Relaxed structures: Hf2Ti2C3N

One point defect at a time was put into Hf2Ti2C3N: N vacancy; Ti vacancy; Hf vacancy. The perfect cell has 32 atoms. Its lattice was held, and the atoms relaxed.

Hf2Ti2C3N (R-3m), relaxed in r2SCAN:
{"group": "R-3m", "cell": {"a": 3.163, "c": 30.913}, "sites": [["C", "3b", 0, 0, 0.5], ["C", "6c", 0, 0, 0.2554], ["Hf", "6c", 0, 0, 0.123], ["N", "3a", 0, 0, 0], ["Ti", "6c", 0, 0, 0.3732]]}

A neutral N vacancy in Hf2Ti2C3N (R-3m), 32-atom cell, relaxed in r2SCAN:
{"group": "R-3m", "cell": {"a": 6.327, "c": 30.913}, "sites": [["C", "3b", 0, 0, 0.5], ["C", "6c", 0, 0, 0.2556], ["C", "9d", 0, 0.5, 0.5], ["C", "18h", 0.0013, 0.5007, 0.7439], ["Hf", "6c", 0, 0, 0.122], ["Hf", "18h", 0.001, 0.5005, 0.1237], ["N", "9e", 0, 0.5, 0], ["Ti", "6c", 0, 0, 0.3739], ["Ti", "18h", 0.0153, 0.5076, 0.3739]]}

A neutral N vacancy in Hf2Ti2C3N (R-3m), 32-atom cell, relaxed in PBEsol:
{"group": "R-3m", "cell": {"a": 6.283, "c": 30.675}, "sites": [["C", "3b", 0, 0, 0.5], ["C", "6c", 0, 0, 0.2556], ["C", "9d", 0, 0.5, 0.5], ["C", "18h", 0.0015, 0.5007, 0.7438], ["Hf", "6c", 0, 0, 0.1219], ["Hf", "18h", 0.0011, 0.5005, 0.1235], ["N", "9e", 0, 0.5, 0], ["Ti", "6c", 0, 0, 0.3734], ["Ti", "18h", 0.0152, 0.5076, 0.3738]]}

A neutral Ti vacancy in Hf2Ti2C3N (R-3m), 32-atom cell, relaxed in r2SCAN:
{"group": "R3m", "cell": {"a": 6.327, "c": 30.913}, "sites": [["C", "3a", 0, 0, 0.2561], ["C", "3a", 0, 0, 0.4996], ["C", "3a", 0, 0, 0.7447], ["C", "9b", 0.0003, 0.5001, 0.5001], ["C", "9b", 0.0138, 0.5069, 0.7455], ["C", "9b", 0.1685, 0.3369, 0.5878], ["Hf", "3a", 0, 0, 0.1244], ["Hf", "3a", 0, 0, 0.8778], ["Hf", "9b", 0.0028, 0.5014, 0.1212], ["Hf", "9b", 0.1675, 0.335, 0.2107], ["N", "3a", 0, 0, 0.0011], ["N", "9b", 0.175, 0.35, 0.3299], ["Ti", "3a", 0, 0, 0.6286], ["Ti", "9b", 0.1701, 0.3402, 0.7072], ["Ti", "9b", 0.1713, 0.3427, 0.9625]]}

A neutral Ti vacancy in Hf2Ti2C3N (R-3m), 32-atom cell, relaxed in PBEsol:
{"group": "R3m", "cell": {"a": 6.283, "c": 30.675}, "sites": [["C", "3a", 0, 0, 0.2445], ["C", "3a", 0, 0, 0.7562], ["C", "3a", 0, 0, 0.9996], ["C", "9b", 0.0004, 0.5002, 0.0001], ["C", "9b", 0.0122, 0.5061, 0.2451], ["C", "9b", 0.1682, 0.3364, 0.0882], ["Hf", "3a", 0, 0, 0.3778], ["Hf", "3a", 0, 0, 0.624], ["Hf", "9b", 0.0025, 0.5013, 0.6212], ["Hf", "9b", 0.1673, 0.3347, 0.7108], ["N", "3a", 0, 0, 0.5009], ["N", "9b", 0.1746, 0.3491, 0.8306], ["Ti", "3a", 0, 0, 0.1283], ["Ti", "9b", 0.1688, 0.3376, 0.2065], ["Ti", "9b", 0.1707, 0.3414, 0.4627]]}

A neutral Hf vacancy in Hf2Ti2C3N (R-3m), 32-atom cell, relaxed in r2SCAN:
{"group": "R3m", "cell": {"a": 6.327, "c": 30.913}, "sites": [["C", "3a", 0, 0, 0.2544], ["C", "3a", 0, 0, 0.5006], ["C", "3a", 0, 0, 0.7451], ["C", "9b", 0.0083, 0.5042, 0.2577], ["C", "9b", 0.1669, 0.3338, 0.0777], ["C", "9b", 0.1711, 0.3422, 0.8316], ["Hf", "3a", 0, 0, 0.1221], ["Hf", "9b", 0.0014, 0.5007, 0.8768], ["Hf", "9b", 0.1685, 0.3369, 0.4578], ["N", "3a", 0, 0, 0.999], ["N", "9b", 0, 0.5, 0.0015], ["Ti", "3a", 0, 0, 0.3727], ["Ti", "3a", 0, 0, 0.6263], ["Ti", "9b", 0.0029, 0.5014, 0.3728], ["Ti", "9b", 0.011, 0.5055, 0.625]]}

A neutral Hf vacancy in Hf2Ti2C3N (R-3m), 32-atom cell, relaxed in PBEsol:
{"group": "R3m", "cell": {"a": 6.283, "c": 30.675}, "sites": [["C", "3a", 0, 0, 0.2548], ["C", "3a", 0, 0, 0.5005], ["C", "3a", 0, 0, 0.7449], ["C", "9b", 0.0066, 0.5033, 0.2574], ["C", "9b", 0.1668, 0.3336, 0.0777], ["C", "9b", 0.1703, 0.3405, 0.832], ["Hf", "3a", 0, 0, 0.1221], ["Hf", "9b", 0.0008, 0.5004, 0.8771], ["Hf", "9b", 0.1681, 0.3362, 0.4574], ["N", "3a", 0, 0, 0.9992], ["N", "9b", 0.1667, 0.3335, 0.3344], ["Ti", "3a", 0, 0, 0.3724], ["Ti", "3a", 0, 0, 0.6267], ["Ti", "9b", 0.0023, 0.5012, 0.3726], ["Ti", "9b", 0.0091, 0.5046, 0.6255]]}
